Tetragonal WMoRu from first principles

This crystal was modelled from NbMoRu (P4/nmm) by replacing Nb by W.

Our DFT code relaxed the cell in r2SCAN, with our DFT code's soft PAW datasets, plane waves to 500 eV, Gaussian smearing of 0.1 eV. A copy was also relaxed with the hybrid HSE06 (our DFT code).

Computing times, on virtual CPUs of a shared AMD EPYC server
Method | k-points | One run
r2SCAN (our DFT code) | 11×11×4 | 32 s on 1 CPU
r2SCAN+SOC (our DFT code) | 11×11×4 | 90 s on 4 CPUs
MS-B86bl (VASP) | 11×11×4 | not given
HSE06 (our DFT code) | 9×9×3 | 51 s on 2 CPUs
HSE12s (our DFT code) | 9×9×3 | 66 s on 2 CPUs
One run is the wall time to compute the 6-atom cell from scratch, at fixed geometry with those k-points, plus any analysis of its bands, orbitals and charges, which differs between methods.

The plasma energy is the unscreened one, from the bands' slopes on the Fermi surface, which was sampled on a fine grid of its own, and not on the k-mesh. It is not the plasmon's energy, which is shifted by transitions between bands. Among metals that have been measured, Drude fits to optical data mostly come within 10% of such values for simple and noble metals. They are up to about 40% lower for transition metals and their compounds, and lower still for strongly correlated ones. The mean over directions is a root mean square, and can be far from the value in any one direction: here the values in the basal plane and along c differ by a factor of up to 1.6. Spin-orbit coupling can matter with W: in tests on metals with 5d elements, it lowered the plasma energy by 5% typically and 17% at most. The product ρλ of resistivity and mean free path follows from the Fermi surface alone, which was sampled on a fine grid of its own, and not on the k-mesh. It assumes one mean free path λ for all electrons, and gives neither ρ nor λ by itself. The smaller it is, the less resistivity a thin film's or wire's surfaces add. As a guide to real films it is rough: among metals that have been measured, fits to resistivity against thickness match it for some, and are larger for most, at times tenfold. The mean over directions is a harmonic one, and can be far from the value in any one direction: here the values in the basal plane and along c differ by a factor of up to 2.9. Spin-orbit coupling can matter with W: in tests on W and Pt, it raised ρλ by 10 to 25%. HSE06 tends to make a metal's bands too wide and its moments too large, so a GGA is often nearer to measurement.

Property | Method and value
Formation energy (eV/atom) | r2SCAN gives 0.105, HSE06 gives 0.079
Volume per atom (Å³) | r2SCAN gives 15.35, HSE06 gives 15.18
Drude plasma energy (mean over directions), in eV | r2SCAN gives 4.36
Resistivity times mean free path, ρλ (mean over directions), in 10⁻¹⁶ Ω m² | r2SCAN gives 11.4

It has no band gap in r2SCAN, and the states at the Fermi level are mainly Ru d and W d. It has none in HSE06 or HSE12s either.

At 0 K, PBEsol in our DFT code finds an imaginary vibration in a supercell of 192 atoms, which may only come from too few k-points, though HSE06 finds no imaginary vibration at the zone centre. In r2SCAN it is unstable against its elements.

The crystal is tetragonal (P4/nmm). Its primitive cell in fractional coordinates:
a, b, c = 3.156, 3.156, 9.243 Å; α, β, γ = 90°, 90°, 90°
W 0.5 0 0.2367
W 0 0.5 0.7633
Mo 0.5 0 0.5816
Mo 0 0.5 0.4184
Ru 0.5 0 0.8981
Ru 0 0.5 0.1019